Relaxed structures: BaMn2As2

In BaMn2As2, one Ba atom in 5 was replaced by Sr or Y. All runs used one cell of 25 atoms, in which the atoms and the lattice relaxed.

Sr substituting for Ba in BaMn2As2 (I4/mmm), 1 in 5, spin-polarized, relaxed in PBEsol (VASP):
{"group": "I4/m", "cell": {"a": 8.947, "c": 12.924}, "sites": [["As", "4e", 0, 0, 0.3586], ["As", "16i", 0.0991, 0.2984, 0.1407], ["Ba", "8h", 0.1014, 0.3001, 0.5], ["Mn", "4d", 0, 0.5, 0.25], ["Mn", "16i", 0.1004, 0.7998, 0.2503], ["Sr", "2a", 0, 0, 0]]}

Y substituting for Ba in BaMn2As2 (I4/mmm), 1 in 5, spin-polarized, relaxed in PBEsol (VASP):
{"group": "I4/m", "cell": {"a": 8.891, "c": 12.722}, "sites": [["As", "4e", 0, 0, 0.3608], ["As", "16i", 0.0963, 0.292, 0.138], ["Ba", "8h", 0.1007, 0.3002, 0.5], ["Mn", "4d", 0, 0.5, 0.25], ["Mn", "16i", 0.1017, 0.7993, 0.2525], ["Y", "2a", 0, 0, 0]]}
